Relaxed structures: CaWO4

Films of CaWO4 with (001) faces were cut to different thicknesses. Each has the bulk's composition, and bare surfaces. The in-plane lattice was held at the bulk's, and all atoms relaxed.

CaWO4 (I41/a), relaxed in PBE (Quantum ESPRESSO):
{"group": "I4_1/a", "origin": 2, "cell": {"a": 5.304, "c": 11.506}, "sites": [["Ca", "4a", 0, 0.25, 0.125], ["O", "16f", 0.1506, 0.0072, 0.7106], ["W", "4b", 0, 0.25, 0.625]]}

The (001) surface of CaWO4 (I41/a), 11.5 Å film, relaxed in PBE (Quantum ESPRESSO):
24
Lattice="5.3042 0 0 0 5.3042 0 0 0 23.6159" pbc="T T F"
O 4.137 1.751 6.528
O 1.167 3.553 6.528
W 0 2.652 7.527
Ca 2.652 0 7.598
O 0.92 1.356 8.451
O 4.384 3.949 8.451
O 3.515 1.36 9.392
O 1.789 3.944 9.392
Ca 0 0 10.349
W 2.652 2.652 10.334
O 1.381 1.853 11.332
O 3.923 3.452 11.332
O 3.923 0.799 12.284
O 1.381 4.505 12.284
W 2.652 0 13.282
Ca 0 2.652 13.267
O 1.789 1.292 14.224
O 3.515 4.012 14.224
O 4.384 1.297 15.165
O 0.92 4.008 15.165
Ca 2.652 2.652 16.018
W 0 0 16.089
O 1.167 0.901 17.088
O 4.137 4.403 17.088
